Relaxed structures: InBGe

In InBGe, every B atom was replaced by Al, P, Ga or As. Each began in the structure of InBGe, and the atoms and the lattice relaxed within its symmetry.

InBGe (P63/mmc), unstable to distortion according to a learned potential, relaxed in PBEsol (VASP):
{"group": "P6_3/mmc", "cell": {"a": 3.519, "c": 10.064}, "sites": [["B", "2c", "1/3", "2/3", 0.25], ["Ge", "2d", "1/3", "2/3", 0.75], ["In", "2a", 0, 0, 0]]}

InBGe (P63/mmc), unstable to distortion according to a learned potential, relaxed in PBE (our DFT code):
{"group": "P6_3/mmc", "cell": {"a": 3.547, "c": 10.599}, "sites": [["B", "2c", "1/3", "2/3", 0.25], ["Ge", "2d", "1/3", "2/3", 0.75], ["In", "2a", 0, 0, 0]]}

InBGe (P63/mmc), unstable to distortion according to a learned potential, relaxed in r2SCAN+SOC (our DFT code):
{"group": "P6_3/mmc", "cell": {"a": 3.524, "c": 10.432}, "sites": [["B", "2c", "1/3", "2/3", 0.25], ["Ge", "2d", "1/3", "2/3", 0.75], ["In", "2a", 0, 0, 0]]}

InAlGe (P63/mmc), unstable to distortion according to a learned potential, relaxed in PBE (our DFT code) (doubtful: it relaxed to a cell whose proportions differ from the given one's by over 8%):
{"group": "P6_3/mmc", "cell": {"a": 4.304, "c": 9.094}, "sites": [["Al", "2c", "1/3", "2/3", 0.25], ["Ge", "2d", "1/3", "2/3", 0.75], ["In", "2a", 0, 0, 0]]}

InPGe (P63/mmc), unstable to distortion according to a learned potential, relaxed in PBE (our DFT code) (doubtful: it relaxed to a cell whose proportions differ from the given one's by over 8%):
{"group": "P6_3/mmc", "cell": {"a": 4.373, "c": 8.413}, "sites": [["Ge", "2d", "1/3", "2/3", 0.75], ["In", "2a", 0, 0, 0], ["P", "2c", "1/3", "2/3", 0.25]]}

InPGe (P63/mmc), unstable to distortion according to a learned potential, relaxed in r2SCAN+SOC (our DFT code) (doubtful: it relaxed to a cell whose proportions differ from the given one's by over 8%):
{"group": "P6_3/mmc", "cell": {"a": 4.326, "c": 8.343}, "sites": [["Ge", "2d", "1/3", "2/3", 0.75], ["In", "2a", 0, 0, 0], ["P", "2c", "1/3", "2/3", 0.25]]}

InPGe (P63/mmc), held on the lattice of InBGe, relaxed in PBEsol (VASP):
{"group": "P6_3/mmc", "cell": {"a": 3.519, "c": 10.064}, "sites": [["Ge", "2d", "1/3", "2/3", 0.75], ["In", "2a", 0, 0, 0], ["P", "2c", "1/3", "2/3", 0.25]]}

InPGe (P63/mmc), held on the lattice of InBGe, relaxed in PBE (our DFT code):
{"group": "P6_3/mmc", "cell": {"a": 3.547, "c": 10.599}, "sites": [["Ge", "2d", "1/3", "2/3", 0.75], ["In", "2a", 0, 0, 0], ["P", "2c", "1/3", "2/3", 0.25]]}

InPGe (P63/mmc), held on the lattice of InBGe, relaxed in r2SCAN+SOC (our DFT code):
{"group": "P6_3/mmc", "cell": {"a": 3.524, "c": 10.431}, "sites": [["Ge", "2d", "1/3", "2/3", 0.75], ["In", "2a", 0, 0, 0], ["P", "2c", "1/3", "2/3", 0.25]]}
